Crystal record: La4Y2PSb5 (P-1)

This crystal was modelled from La6PSb5 (C2/m) by replacing 33.3% of the La by Y in an ordered pattern.

We optimised the atoms and lattice with plane-wave r2SCAN in VASP, keeping the symmetry. For comparison we relaxed it with PBEsol (VASP) and the machine-learned potential PET-OMat-S.

Computing times, on virtual CPUs of a shared Intel Xeon server
Method | k-points | One run
r2SCAN (VASP) | 5×5×4 | 5.4 min on 16 CPUs
PBEsol (VASP) | 5×5×4 | 3.2 min on 12 CPUs
TM (VASP) | 5×5×4 | 7 min on 6 CPUs
HSE06 (VASP) | 6×6×4 | 79 min on 16 CPUs
PET-OMat-S | n/a | under 1 s on 1 CPU
One run is the wall time to compute the 12-atom cell from scratch, at fixed geometry with those k-points, plus any analysis of its bands, orbitals and charges, which differs between methods. HSE06 (VASP) takes its exact exchange from every second k-point along each axis.

The formation energy's elemental references include orthorhombic P. The density of states is a broadened average over interpolated bands, and can be 20% or more from the value at the Fermi level itself. The k-mesh alone can make changes of about 3% in the density of states, so its trend here is hardly resolved.

data_La4Y2PSb5
_symmetry_space_group_name_H-M 'P-1'
_symmetry_Int_Tables_number 2
_cell_length_a 7.787
_cell_length_b 7.787
_cell_length_c 7.794
_cell_angle_alpha 80.33
_cell_angle_beta 60.07
_cell_angle_gamma 70.6
loop_
_atom_site_label
_atom_site_fract_x
_atom_site_fract_y
_atom_site_fract_z
P1 0.5 0.5 0
Sb1 0 0 0
Sb2 0.3148 0.0004 0.3477
Sb3 0.1576 0.5026 0.6608
La1 0.7355 0.7437 0.0061
Y1 0.0995 0.7422 0.3168
La2 0.579 0.2581 0.3211

Property | Method and value
Formation energy (eV/atom) | r2SCAN gives −1.516, PBEsol gives −1.261, PET-OMat-S gives −1.266
Volume per atom (Å³) | r2SCAN gives 32.19, PBEsol gives 30.67, PET-OMat-S gives 31.99
Bulk modulus (GPa) | PET-OMat-S gives 55
Density of states within 0.4 eV of E_F (states/eV per atom) | r2SCAN gives 0.13, PBEsol gives 0.22

It has no band gap in r2SCAN, and the states at the Fermi level are mainly Sb p and La d. It has none in HSE06 either.

At 0 K, PET-OMat-S finds no imaginary vibration at the zone centre. Its r2SCAN energy of mixing from La6PSb5 and Y6PSb5 in the C2/m structure is +14 meV/atom.